Relaxed structures: InSnI3

In InSnI3, a fraction x of the I atoms was replaced by Br. Every composition used one cell of 10 atoms with 6 of these sites, and the atoms and the lattice relaxed.

InSnI3 (C2/m), relaxed in HSE06 (our DFT code):
{"group": "C2/m", "cell": {"a": 15.499, "b": 4.622, "c": 12.745, "beta": 106.63}, "sites": [["I", "4i", 0.1204, 0.5, 0.2255], ["I", "4i", 0.1349, 0, 0.8891], ["I", "4i", 0.1357, 0.5, 0.5998], ["In", "4i", 0.023, 0, 0.3608], ["Sn", "4i", 0.2444, 0, 0.1711]]}

InSnI3 (C2/m), relaxed in BEEF-vdW (VASP):
{"group": "C2/m", "cell": {"a": 15.611, "b": 4.698, "c": 12.793, "beta": 104.9}, "sites": [["I", "4i", 0.1212, 0.5, 0.2132], ["I", "4i", 0.1271, 0, 0.8984], ["I", "4i", 0.1365, 0.5, 0.596], ["In", "4i", 0.0271, 0, 0.3581], ["Sn", "4i", 0.2479, 0.5, 0.8305]]}

InSnI3 (C2/m), relaxed in r2SCAN+SOC (our DFT code):
{"group": "C2/m", "cell": {"a": 15.12, "b": 4.625, "c": 12.26, "beta": 102.27}, "sites": [["I", "4i", 0.1133, 0.5, 0.2238], ["I", "4i", 0.1271, 0, 0.8911], ["I", "4i", 0.1508, 0.5, 0.5929], ["In", "4i", 0.0079, 0, 0.3628], ["Sn", "4i", 0.245, 0, 0.1727]]}

InSnI3 (C2/m), relaxed in LDA (SIESTA):
{"group": "C2/m", "cell": {"a": 14.29, "b": 4.493, "c": 11.654, "beta": 101.29}, "sites": [["I", "4i", 0.1069, 0.5, 0.2113], ["I", "4i", 0.1177, 0, 0.9017], ["I", "4i", 0.1523, 0.5, 0.5805], ["In", "4i", 0.0155, 0, 0.3696], ["Sn", "4i", 0.2491, 0, 0.1679]]}

InSnI2Br (Cm), relaxed in PBEsol (our DFT code):
{"group": "Cm", "cell": {"a": 14.589, "b": 4.48, "c": 12.032, "beta": 105.22}, "sites": [["Br", "2a", 0.146, 0.5, 0.6116], ["Br", "2a", 0.3647, 0.5, 0.1192], ["I", "2a", 0.1061, 0.5, 0.2123], ["I", "2a", 0.1277, 0, 0.8928], ["I", "2a", 0.3554, 0, 0.4135], ["I", "2a", 0.3883, 0, 0.7668], ["In", "2a", 0.0142, 0, 0.3605], ["In", "2a", 0.4917, 0.5, 0.6258], ["Sn", "2a", 0.2445, 0, 0.1658], ["Sn", "2a", 0.2613, 0.5, 0.8317]]}

InSnI2Br (Cm), relaxed in r2SCAN+SOC (our DFT code):
{"group": "Cm", "cell": {"a": 14.863, "b": 4.575, "c": 12.402, "beta": 104.99}, "sites": [["Br", "2a", 0.151, 0.5, 0.6159], ["Br", "2a", 0.3635, 0.5, 0.1282], ["I", "2a", 0.1051, 0.5, 0.2118], ["I", "2a", 0.1317, 0, 0.8884], ["I", "2a", 0.3493, 0, 0.4089], ["I", "2a", 0.3879, 0, 0.7633], ["In", "2a", 0.0089, 0, 0.3565], ["In", "2a", 0.4966, 0.5, 0.6293], ["Sn", "2a", 0.2437, 0, 0.1703], ["Sn", "2a", 0.2623, 0.5, 0.8274]]}

InSnI2Br (Cm), relaxed in LDA (SIESTA) (doubtful: it relaxed to a cell whose proportions differ from the given one's by over 8%):
{"group": "Cm", "cell": {"a": 13.988, "b": 4.458, "c": 11.657, "beta": 103.35}, "sites": [["Br", "2a", 0.1474, 0.5, 0.6018], ["Br", "2a", 0.3744, 0.5, 0.1099], ["I", "2a", 0.1007, 0.5, 0.1988], ["I", "2a", 0.1165, 0, 0.8993], ["I", "2a", 0.349, 0, 0.4208], ["I", "2a", 0.3917, 0, 0.7788], ["In", "2a", 0.0241, 0, 0.3668], ["In", "2a", 0.4892, 0.5, 0.6243], ["Sn", "2a", 0.2519, 0, 0.1644], ["Sn", "2a", 0.255, 0.5, 0.8351]]}

InSnIBr2 (C2/m), relaxed in PBEsol (our DFT code):
{"group": "C2/m", "cell": {"a": 14.577, "b": 4.435, "c": 11.947, "beta": 109.09}, "sites": [["Br", "4i", 0.1364, 0.5, 0.6034], ["Br", "4i", 0.1382, 0, 0.8799], ["I", "4i", 0.1094, 0.5, 0.2233], ["In", "4i", 0.0207, 0, 0.372], ["Sn", "4i", 0.2412, 0, 0.1658]]}

InSnIBr2 (C2/m), relaxed in r2SCAN (our DFT code):
{"group": "C2/m", "cell": {"a": 14.724, "b": 4.534, "c": 12.626, "beta": 111.75}, "sites": [["Br", "4i", 0.1469, 0.5, 0.6121], ["Br", "4i", 0.1538, 0, 0.8688], ["I", "4i", 0.0981, 0.5, 0.226], ["In", "4i", 0.0131, 0, 0.3691], ["Sn", "4i", 0.2274, 0, 0.168]]}

InSnIBr2 (C2/m), relaxed in BEEF-vdW (VASP):
{"group": "C2/m", "cell": {"a": 15.317, "b": 4.601, "c": 12.675, "beta": 111.15}, "sites": [["Br", "4i", 0.13, 0.5, 0.6075], ["Br", "4i", 0.1384, 0, 0.8818], ["I", "4i", 0.1127, 0.5, 0.2066], ["In", "4i", 0.0343, 0, 0.3642], ["Sn", "4i", 0.2474, 0, 0.1663]]}

InSnIBr2 (C2/m), relaxed in r2SCAN+SOC (our DFT code):
{"group": "C2/m", "cell": {"a": 14.753, "b": 4.531, "c": 12.555, "beta": 110.97}, "sites": [["Br", "4i", 0.147, 0.5, 0.6109], ["Br", "4i", 0.1512, 0, 0.8691], ["I", "4i", 0.1001, 0.5, 0.2268], ["In", "4i", 0.0122, 0, 0.3685], ["Sn", "4i", 0.2299, 0, 0.1693]]}

InSnIBr2 (C2/m), relaxed in LDA (SIESTA):
{"group": "C2/m", "cell": {"a": 14.022, "b": 4.395, "c": 11.6, "beta": 108.25}, "sites": [["Br", "4i", 0.1319, 0, 0.8848], ["Br", "4i", 0.1391, 0.5, 0.5941], ["I", "4i", 0.0955, 0.5, 0.1985], ["In", "4i", 0.0317, 0, 0.378], ["Sn", "4i", 0.2424, 0, 0.1623]]}

In2Sn2IBr5 (Cm), relaxed in PBEsol (our DFT code):
{"group": "Cm", "cell": {"a": 13.973, "b": 4.356, "c": 11.91, "beta": 105.51}, "sites": [["Br", "2a", 0.1224, 0.5, 0.234], ["Br", "2a", 0.1397, 0.5, 0.6065], ["Br", "2a", 0.3651, 0, 0.4011], ["Br", "2a", 0.3719, 0.5, 0.119], ["Br", "2a", 0.3742, 0, 0.7552], ["I", "2a", 0.1196, 0, 0.8922], ["In", "2a", 0.0294, 0, 0.3671], ["In", "2a", 0.4705, 0.5, 0.6219], ["Sn", "2a", 0.2467, 0, 0.1736], ["Sn", "2a", 0.2606, 0.5, 0.8293]]}

In2Sn2IBr5 (Cm), relaxed in r2SCAN (our DFT code):
{"group": "Cm", "cell": {"a": 14.066, "b": 4.445, "c": 12.459, "beta": 105.99}, "sites": [["Br", "2a", 0.1208, 0.5, 0.2373], ["Br", "2a", 0.1436, 0.5, 0.6129], ["Br", "2a", 0.3588, 0, 0.3939], ["Br", "2a", 0.3708, 0.5, 0.1318], ["Br", "2a", 0.3742, 0, 0.7488], ["I", "2a", 0.1242, 0, 0.8845], ["In", "2a", 0.0285, 0, 0.3652], ["In", "2a", 0.471, 0.5, 0.6233], ["Sn", "2a", 0.2453, 0, 0.178], ["Sn", "2a", 0.2626, 0.5, 0.8243]]}

In2Sn2IBr5 (Cm), relaxed in r2SCAN+SOC (our DFT code):
{"group": "Cm", "cell": {"a": 14.063, "b": 4.444, "c": 12.446, "beta": 105.77}, "sites": [["Br", "2a", 0.1191, 0.5, 0.2381], ["Br", "2a", 0.146, 0.5, 0.6123], ["Br", "2a", 0.3564, 0, 0.3943], ["Br", "2a", 0.3698, 0.5, 0.1325], ["Br", "2a", 0.3763, 0, 0.7483], ["I", "2a", 0.1251, 0, 0.8838], ["In", "2a", 0.0262, 0, 0.3652], ["In", "2a", 0.4733, 0.5, 0.6234], ["Sn", "2a", 0.244, 0, 0.1787], ["Sn", "2a", 0.2638, 0.5, 0.8236]]}

InSnBr3 (C2/m), relaxed in PBEsol (our DFT code) (doubtful: two programs disagree under PBEsol):
{"group": "C2/m", "cell": {"a": 13.832, "b": 4.323, "c": 11.99, "beta": 108.08}, "sites": [["Br", "4i", 0.1102, 0.5, 0.2321], ["Br", "4i", 0.1384, 0, 0.8772], ["Br", "4i", 0.1453, 0.5, 0.6045], ["In", "4i", 0.0259, 0, 0.3724], ["Sn", "4i", 0.2313, 0, 0.1674]]}

InSnBr3 (C2/m), relaxed in r2SCAN (our DFT code) (doubtful: two programs disagree under PBEsol):
{"group": "C2/m", "cell": {"a": 13.909, "b": 4.402, "c": 12.622, "beta": 110.24}, "sites": [["Br", "4i", 0.0976, 0.5, 0.2335], ["Br", "4i", 0.1532, 0, 0.8674], ["Br", "4i", 0.1575, 0.5, 0.6128], ["In", "4i", 0.0185, 0, 0.3695], ["Sn", "4i", 0.2176, 0, 0.1693]]}

InSnBr3 (C2/m), relaxed in BEEF-vdW (VASP):
{"group": "C2/m", "cell": {"a": 14.553, "b": 4.477, "c": 12.773, "beta": 110.1}, "sites": [["Br", "4i", 0.1196, 0.5, 0.2167], ["Br", "4i", 0.132, 0.5, 0.6118], ["Br", "4i", 0.134, 0, 0.8817], ["In", "4i", 0.0422, 0, 0.3628], ["Sn", "4i", 0.2424, 0, 0.1656]]}

InSnBr3 (C2/m), relaxed in r2SCAN+SOC (our DFT code):
{"group": "C2/m", "cell": {"a": 13.916, "b": 4.4, "c": 12.613, "beta": 110.2}, "sites": [["Br", "4i", 0.0964, 0.5, 0.234], ["Br", "4i", 0.1542, 0, 0.867], ["Br", "4i", 0.1589, 0.5, 0.6124], ["In", "4i", 0.0173, 0, 0.3695], ["Sn", "4i", 0.2167, 0, 0.1698]]}
